Relaxed structures: IrCu7

In IrCu7, every Ir atom was replaced by Ru or Rh. Each began in the structure of IrCu7, and the atoms and the lattice relaxed within its symmetry.

IrCu7 (P4/mmm), relaxed in PBEsol (our DFT code):
{"group": "P4/mmm", "cell": {"a": 3.619, "c": 7.164}, "sites": [["Cu", "1b", 0, 0, 0.5], ["Cu", "1c", 0.5, 0.5, 0], ["Cu", "1d", 0.5, 0.5, 0.5], ["Cu", "4i", 0, 0.5, 0.2569], ["Ir", "1a", 0, 0, 0]]}

IrCu7 (P4/mmm), relaxed in LDA (VASP):
{"group": "P4/mmm", "cell": {"a": 3.589, "c": 7.089}, "sites": [["Cu", "1b", 0, 0, 0.5], ["Cu", "1c", 0.5, 0.5, 0], ["Cu", "1d", 0.5, 0.5, 0.5], ["Cu", "4i", 0, 0.5, 0.2581], ["Ir", "1a", 0, 0, 0]]}

IrCu7 (P4/mmm), relaxed in N12 (VASP):
{"group": "P4/mmm", "cell": {"a": 3.639, "c": 7.215}, "sites": [["Cu", "1b", 0, 0, 0.5], ["Cu", "1c", 0.5, 0.5, 0], ["Cu", "1d", 0.5, 0.5, 0.5], ["Cu", "4i", 0, 0.5, 0.256], ["Ir", "1a", 0, 0, 0]]}

IrCu7 (P4/mmm), relaxed in r2SCAN+SOC (our DFT code):
{"group": "P4/mmm", "cell": {"a": 3.632, "c": 7.196}, "sites": [["Cu", "1b", 0, 0, 0.5], ["Cu", "1c", 0.5, 0.5, 0], ["Cu", "1d", 0.5, 0.5, 0.5], ["Cu", "4i", 0, 0.5, 0.2571], ["Ir", "1a", 0, 0, 0]]}

IrCu7 (P4/mmm), relaxed in HSE06 (our DFT code):
{"group": "P4/mmm", "cell": {"a": 3.663, "c": 7.289}, "sites": [["Cu", "1b", 0, 0, 0.5], ["Cu", "1c", 0.5, 0.5, 0], ["Cu", "1d", 0.5, 0.5, 0.5], ["Cu", "4i", 0, 0.5, 0.2547], ["Ir", "1a", 0, 0, 0]]}

IrCu7 (P4/mmm), relaxed in HSE12 (our DFT code):
{"group": "P4/mmm", "cell": {"a": 3.661, "c": 7.301}, "sites": [["Cu", "1b", 0, 0, 0.5], ["Cu", "1c", 0.5, 0.5, 0], ["Cu", "1d", 0.5, 0.5, 0.5], ["Cu", "4i", 0, 0.5, 0.2544], ["Ir", "1a", 0, 0, 0]]}

RuCu7 (P4/mmm), relaxed in PBEsol (our DFT code):
{"group": "P4/mmm", "cell": {"a": 3.615, "c": 7.146}, "sites": [["Cu", "1b", 0, 0, 0.5], ["Cu", "1c", 0.5, 0.5, 0], ["Cu", "1d", 0.5, 0.5, 0.5], ["Cu", "4i", 0, 0.5, 0.2558], ["Ru", "1a", 0, 0, 0]]}

RuCu7 (P4/mmm), relaxed in LDA (VASP):
{"group": "P4/mmm", "cell": {"a": 3.581, "c": 7.069}, "sites": [["Cu", "1b", 0, 0, 0.5], ["Cu", "1c", 0.5, 0.5, 0], ["Cu", "1d", 0.5, 0.5, 0.5], ["Cu", "4i", 0, 0.5, 0.2564], ["Ru", "1a", 0, 0, 0]]}

RuCu7 (P4/mmm), relaxed in r2SCAN+SOC (our DFT code):
{"group": "P4/mmm", "cell": {"a": 3.633, "c": 7.156}, "sites": [["Cu", "1b", 0, 0, 0.5], ["Cu", "1c", 0.5, 0.5, 0], ["Cu", "1d", 0.5, 0.5, 0.5], ["Cu", "4i", 0, 0.5, 0.256], ["Ru", "1a", 0, 0, 0]]}

RuCu7 (P4/mmm), relaxed in HSE12 (our DFT code):
{"group": "P4/mmm", "cell": {"a": 3.711, "c": 7.104}, "sites": [["Cu", "1b", 0, 0, 0.5], ["Cu", "1c", 0.5, 0.5, 0], ["Cu", "1d", 0.5, 0.5, 0.5], ["Cu", "4i", 0, 0.5, 0.2517], ["Ru", "1a", 0, 0, 0]]}

RhCu7 (P4/mmm), relaxed in PBEsol (our DFT code):
{"group": "P4/mmm", "cell": {"a": 3.606, "c": 7.168}, "sites": [["Cu", "1b", 0, 0, 0.5], ["Cu", "1c", 0.5, 0.5, 0], ["Cu", "1d", 0.5, 0.5, 0.5], ["Cu", "4i", 0, 0.5, 0.2563], ["Rh", "1a", 0, 0, 0]]}

RhCu7 (P4/mmm), relaxed in LDA (VASP):
{"group": "P4/mmm", "cell": {"a": 3.572, "c": 7.09}, "sites": [["Cu", "1b", 0, 0, 0.5], ["Cu", "1c", 0.5, 0.5, 0], ["Cu", "1d", 0.5, 0.5, 0.5], ["Cu", "4i", 0, 0.5, 0.2568], ["Rh", "1a", 0, 0, 0]]}

RhCu7 (P4/mmm), relaxed in N12 (VASP):
{"group": "P4/mmm", "cell": {"a": 3.635, "c": 7.207}, "sites": [["Cu", "1b", 0, 0, 0.5], ["Cu", "1c", 0.5, 0.5, 0], ["Cu", "1d", 0.5, 0.5, 0.5], ["Cu", "4i", 0, 0.5, 0.2556], ["Rh", "1a", 0, 0, 0]]}

RhCu7 (P4/mmm), relaxed in r2SCAN+SOC (our DFT code):
{"group": "P4/mmm", "cell": {"a": 3.622, "c": 7.189}, "sites": [["Cu", "1b", 0, 0, 0.5], ["Cu", "1c", 0.5, 0.5, 0], ["Cu", "1d", 0.5, 0.5, 0.5], ["Cu", "4i", 0, 0.5, 0.2566], ["Rh", "1a", 0, 0, 0]]}

RhCu7 (P4/mmm), relaxed in HSE06 (our DFT code):
{"group": "P4/mmm", "cell": {"a": 3.673, "c": 7.238}, "sites": [["Cu", "1b", 0, 0, 0.5], ["Cu", "1c", 0.5, 0.5, 0], ["Cu", "1d", 0.5, 0.5, 0.5], ["Cu", "4i", 0, 0.5, 0.2541], ["Rh", "1a", 0, 0, 0]]}

RhCu7 (P4/mmm), relaxed in HSE12 (our DFT code):
{"group": "P4/mmm", "cell": {"a": 3.676, "c": 7.232}, "sites": [["Cu", "1b", 0, 0, 0.5], ["Cu", "1c", 0.5, 0.5, 0], ["Cu", "1d", 0.5, 0.5, 0.5], ["Cu", "4i", 0, 0.5, 0.2538], ["Rh", "1a", 0, 0, 0]]}
